Orthorhombic La3Ni8Si6 from first principles

The starting structure is that of La3Ru8B6 (Fmmm), with Ru replaced by Ni, and B replaced by Si.

Method
VASP relaxed the atoms and the lattice in PBE, with PBE PAW potentials (Si, Ni_pv, La), a 520 eV cutoff, Gaussian smearing of 0.1 eV and 6×6×6 k-points along the computed cell's own vectors. The spins are collinear and spin–orbit coupling is left out, so no moment has an orbital part. An atom's moment is the part within a sphere round it, so the atoms' moments needn't add up to the cell's.

Computing times, on virtual CPUs of a shared server
Method | k-points | Work | Runs | Total CPU time
PBE (VASP) | 6×6×6 | 1 cell of 17 atoms, relaxed | 7 | 11 h
A total includes any relaxation, mostly from another method's geometry, and further runs for band edges, spin states, other properties or references, whose cells and meshes can differ.

The PBE formation energy is against the pure elements, each relaxed by the same method, and has no fitted corrections. In a test on known compounds, such values lay typically 0.05 eV per atom from measured enthalpies, and over 0.18 in one case of ten. It doesn't show whether the crystal is stable against other compounds.

Structure
The crystal is orthorhombic (Fmmm). Its 17-atom cell in fractional coordinates:
a, b, c = 5.65, 5.632, 9.895 Å; α, β, γ = 81.77°, 106.59°, 120.11°
Si 0.3107 0.6213 0
Si 0.6893 0.3787 0
Si 0.808 0.2672 0.3488
Si 0.5408 0.7328 0.3488
Si 0.192 0.7328 0.6512
Si 0.4592 0.2672 0.6512
Ni 0.0955 0.5 0.1909
Ni 0.571 0 0.1419
Ni 0.429 0 0.8581
Ni 0.75 0.5 0.5
Ni 0.25 0.5 0.5
Ni 0.9045 0.5 0.8091
Ni 0.4045 0.5 0.8091
Ni 0.5955 0.5 0.1909
La 0 0 0
La 0.1761 0 0.3523
La 0.8239 0 0.6477

Spin moments in μB, in the same order of atoms:
PBE: 0.00 0.00 0.00 0.00 0.00 0.00 0.00 0.00 0.00 0.00 0.00 0.00 0.00 0.00 0.00 0.00 0.00

Results
Net spin moment of the 17-atom cell: PBE gives 0.00 μB
Formation energy: PBE gives −0.680 eV/atom
Volume: PBE gives 15.36 Å³ per atom

In PBE the state given has no atom with a moment of 0.1 μB or more, and no gap or one of under 0.1 eV. Its spins started with sizes of 1.5 μB on Ni. The crystal was first relaxed from a start with parallel spins, and two other patterns of signs were then tried at that geometry. Both ended with much the same moments as the first. An order that wasn't tried may lie lower. The relaxation kept the symmetry of the atoms and their starting spins. Any distortions of under 0.02 Å were then averaged out.